Relaxed structures: NbPd3

Biaxial strain was applied to NbPd3 in the (100) plane. Positive strain is tensile. The atoms and the rest of the lattice relaxed, so that the only stress is the imposed one.

NbPd3 (I4/mmm), -1.6% biaxial strain in the (100) plane, relaxed in r2SCAN (VASP):
{"group": "Immm", "cell": {"a": 3.842, "b": 3.984, "c": 7.901}, "sites": [["Nb", "2a", 0, 0, 0], ["Pd", "2c", 0, 0, 0.5], ["Pd", "4j", 0, 0.5, 0.2514]]}

NbPd3 (I4/mmm), -1.6% biaxial strain in the (100) plane, relaxed in PBE (VASP):
{"group": "Immm", "cell": {"a": 3.866, "b": 4.006, "c": 7.946}, "sites": [["Nb", "2a", 0, 0, 0], ["Pd", "2c", 0, 0, 0.5], ["Pd", "4j", 0, 0.5, 0.2513]]}

NbPd3 (I4/mmm), -0.8% biaxial strain in the (100) plane, relaxed in r2SCAN (VASP):
{"group": "Immm", "cell": {"a": 3.874, "b": 3.945, "c": 7.965}, "sites": [["Nb", "2a", 0, 0, 0], ["Pd", "2c", 0, 0, 0.5], ["Pd", "4j", 0, 0.5, 0.2507]]}

NbPd3 (I4/mmm), -0.8% biaxial strain in the (100) plane, relaxed in PBE (VASP):
{"group": "Immm", "cell": {"a": 3.897, "b": 3.968, "c": 8.01}, "sites": [["Nb", "2a", 0, 0, 0], ["Pd", "2c", 0, 0, 0.5], ["Pd", "4j", 0, 0.5, 0.2507]]}

NbPd3 (I4/mmm), +0.8% biaxial strain in the (100) plane, relaxed in r2SCAN (VASP):
{"group": "Immm", "cell": {"a": 3.865, "b": 3.936, "c": 8.093}, "sites": [["Nb", "2a", 0, 0, 0], ["Pd", "2c", 0, 0, 0.5], ["Pd", "4j", 0, 0.5, 0.2508]]}

NbPd3 (I4/mmm), +0.8% biaxial strain in the (100) plane, relaxed in PBE (VASP):
{"group": "Immm", "cell": {"a": 3.89, "b": 3.96, "c": 8.14}, "sites": [["Nb", "2a", 0, 0, 0], ["Pd", "2c", 0, 0, 0.5], ["Pd", "4j", 0, 0.5, 0.2507]]}

NbPd3 (I4/mmm), +1.6% biaxial strain in the (100) plane, relaxed in r2SCAN (VASP):
{"group": "Immm", "cell": {"a": 3.826, "b": 3.967, "c": 8.157}, "sites": [["Nb", "2a", 0, 0, 0], ["Pd", "2c", 0, 0, 0.5], ["Pd", "4j", 0, 0.5, 0.2516]]}

NbPd3 (I4/mmm), +1.6% biaxial strain in the (100) plane, relaxed in PBE (VASP):
{"group": "Immm", "cell": {"a": 3.851, "b": 3.991, "c": 8.204}, "sites": [["Nb", "2a", 0, 0, 0], ["Pd", "2c", 0, 0, 0.5], ["Pd", "4j", 0, 0.5, 0.2515]]}

NbPd3 (I4/mmm), +1.6% biaxial strain in the (100) plane, other dimensions held, relaxed in r2SCAN (VASP):
{"group": "Immm", "cell": {"a": 3.905, "b": 3.967, "c": 8.157}, "sites": [["Nb", "2a", 0, 0, 0], ["Pd", "2c", 0, 0, 0.5], ["Pd", "4j", 0, 0.5, 0.2508]]}

NbPd3 (I4/mmm), +1.6% biaxial strain in the (100) plane, other dimensions held, relaxed in PBE (VASP):
{"group": "Immm", "cell": {"a": 3.928, "b": 3.991, "c": 8.204}, "sites": [["Nb", "2a", 0, 0, 0], ["Pd", "2c", 0, 0, 0.5], ["Pd", "4j", 0, 0.5, 0.2507]]}
